Relaxed structures: CaSnO3

Shear strain was applied to CaSnO3 between [0001] and [1-100]. The strain is the decrease of the right angle between them, in hundredths of a radian. Only the atoms relaxed in the strained cells.

CaSnO3 (R-3), +0.75% shear strain between [0001] and [1-100], relaxed in HSE06 (VASP):
{"group": "P-1", "cell": {"a": 5.501, "b": 5.501, "c": 6.004, "alpha": 116.91, "beta": 90.0, "gamma": 120.0}, "sites": [["Ca", "2i", 0.1372, 0.2746, 0.4127], ["O", "2i", 0.056, 0.5204, 0.2268], ["O", "2i", 0.294, 0.2384, 0.7743], ["O", "2i", 0.4637, 0.169, 0.2265], ["Sn", "2i", 0.3454, 0.6907, 0.0359]]}

CaSnO3 (R-3), +0.75% shear strain between [0001] and [1-100], relaxed in PBEsol (VASP):
{"group": "P-1", "cell": {"a": 5.512, "b": 5.512, "c": 5.978, "alpha": 117.1, "beta": 90.0, "gamma": 120.0}, "sites": [["Ca", "2i", 0.1371, 0.2744, 0.4123], ["O", "2i", 0.0558, 0.5215, 0.2307], ["O", "2i", 0.2909, 0.2356, 0.7706], ["O", "2i", 0.465, 0.1732, 0.2305], ["Sn", "2i", 0.3461, 0.6922, 0.0381]]}

CaSnO3 (R-3), +0.75% shear strain between [0001] and [1-100], relaxed in r2SCAN (VASP):
{"group": "P-1", "cell": {"a": 5.516, "b": 5.516, "c": 6.003, "alpha": 116.99, "beta": 90.0, "gamma": 120.0}, "sites": [["Ca", "2i", 0.1374, 0.275, 0.4132], ["O", "2i", 0.0561, 0.5213, 0.2284], ["O", "2i", 0.2932, 0.2376, 0.7728], ["O", "2i", 0.4646, 0.1706, 0.2282], ["Sn", "2i", 0.3457, 0.6912, 0.0367]]}

CaSnO3 (R-3), +1.5% shear strain between [0001] and [1-100], relaxed in HSE06 (VASP):
{"group": "P-1", "cell": {"a": 5.501, "b": 5.501, "c": 5.984, "alpha": 116.65, "beta": 90.0, "gamma": 120.0}, "sites": [["Ca", "2i", 0.1369, 0.274, 0.4126], ["O", "2i", 0.0557, 0.5204, 0.2273], ["O", "2i", 0.2939, 0.2391, 0.7749], ["O", "2i", 0.4633, 0.1679, 0.2266], ["Sn", "2i", 0.3455, 0.6908, 0.0359]]}

CaSnO3 (R-3), +1.5% shear strain between [0001] and [1-100], relaxed in PBEsol (VASP):
{"group": "P-1", "cell": {"a": 5.512, "b": 5.512, "c": 5.957, "alpha": 116.84, "beta": 90.0, "gamma": 120.0}, "sites": [["Ca", "2i", 0.1368, 0.2738, 0.4122], ["O", "2i", 0.0555, 0.5215, 0.2312], ["O", "2i", 0.2907, 0.2362, 0.7713], ["O", "2i", 0.4647, 0.1722, 0.2307], ["Sn", "2i", 0.3462, 0.6923, 0.0381]]}

CaSnO3 (R-3), +1.5% shear strain between [0001] and [1-100], relaxed in r2SCAN (VASP):
{"group": "P-1", "cell": {"a": 5.516, "b": 5.516, "c": 5.983, "alpha": 116.74, "beta": 90.0, "gamma": 120.0}, "sites": [["Ca", "2i", 0.1371, 0.2744, 0.4131], ["O", "2i", 0.0557, 0.5214, 0.2289], ["O", "2i", 0.293, 0.2382, 0.7735], ["O", "2i", 0.4644, 0.1697, 0.2284], ["Sn", "2i", 0.3457, 0.6913, 0.0367]]}

CaSnO3 (R-3), +2.25% shear strain between [0001] and [1-100], relaxed in HSE06 (VASP):
{"group": "P-1", "cell": {"a": 5.501, "b": 5.501, "c": 5.964, "alpha": 116.39, "beta": 90.0, "gamma": 120.0}, "sites": [["Ca", "2i", 0.1365, 0.2734, 0.4125], ["O", "2i", 0.0553, 0.5204, 0.2277], ["O", "2i", 0.2938, 0.2398, 0.7755], ["O", "2i", 0.4629, 0.1669, 0.2267], ["Sn", "2i", 0.3455, 0.6908, 0.0358]]}

CaSnO3 (R-3), +2.25% shear strain between [0001] and [1-100], relaxed in PBEsol (VASP):
{"group": "P-1", "cell": {"a": 5.512, "b": 5.512, "c": 5.937, "alpha": 116.59, "beta": 90.0, "gamma": 120.0}, "sites": [["Ca", "2i", 0.1365, 0.2733, 0.4121], ["O", "2i", 0.0552, 0.5216, 0.2317], ["O", "2i", 0.2905, 0.2368, 0.7721], ["O", "2i", 0.4644, 0.1713, 0.231], ["Sn", "2i", 0.3463, 0.6923, 0.038]]}

CaSnO3 (R-3), +2.25% shear strain between [0001] and [1-100], relaxed in r2SCAN (VASP):
{"group": "P-1", "cell": {"a": 5.516, "b": 5.516, "c": 5.962, "alpha": 116.48, "beta": 90.0, "gamma": 120.0}, "sites": [["Ca", "2i", 0.1368, 0.2738, 0.413], ["O", "2i", 0.0554, 0.5214, 0.2294], ["O", "2i", 0.2928, 0.2388, 0.7742], ["O", "2i", 0.4641, 0.1687, 0.2286], ["Sn", "2i", 0.3458, 0.6914, 0.0367]]}
